Relaxed structures: Ca2AgSi

Films of Ca2AgSi with (010) faces were cut to different thicknesses. Each has the bulk's composition, and bare surfaces. Indices refer to the conventional cell of the ordered crystal (Amm2). The in-plane lattice was held at the bulk's, and all atoms relaxed.

The (010) surface of Ca2AgSi (Amm2), 3.9 Å film, relaxed in PBE (VASP):
8
Lattice="11.3674 0 0 0 4.5815 0 0 0 14.9559" pbc="T T F"
Ca 7.672 2.291 5.99
Ca 3.495 0 6.517
Ag 10.906 2.291 7.199
Si 6.346 0 7.316
Si 0.662 0 7.64
Ag 5.222 2.291 7.757
Ca 9.179 0 8.439
Ca 1.988 2.291 8.966

The (010) surface of Ca2AgSi (Amm2), 5.9 Å film, relaxed in PBE (VASP):
12
Lattice="11.3674 0 0 0 4.5815 0 0 0 16.9118" pbc="T T F"
Ca 3.916 0 6.58
Ca 7.311 2.291 6.568
Ag 10.822 2.291 6.684
Si 0.671 0 7.137
Si 6.5 0 8.456
Ca 9.45 0 8.456
Ca 1.891 2.291 8.456
Ag 4.924 2.291 8.456
Si 0.671 0 9.775
Ag 10.822 2.291 10.228
Ca 3.916 0 10.332
Ca 7.311 2.291 10.344

The (010) surface of Ca2AgSi (Amm2), 7.8 Å film, relaxed in PBE (VASP):
16
Lattice="11.3674 0 0 0 4.5815 0 0 0 18.8677" pbc="T T F"
Ag 10.986 2.291 6.327
Ca 3.578 0 6.474
Ca 7.751 2.291 6.476
Si 0.512 0 6.568
Si 6.479 0 7.873
Ag 4.898 2.291 8.005
Ca 9.816 0 8.703
Ca 1.448 2.291 8.671
Ca 4.133 0 10.165
Ca 7.132 2.291 10.197
Ag 10.582 2.291 10.863
Si 0.796 0 10.994
Si 6.196 0 12.3
Ca 9.262 0 12.393
Ca 2.067 2.291 12.392
Ag 5.302 2.291 12.54
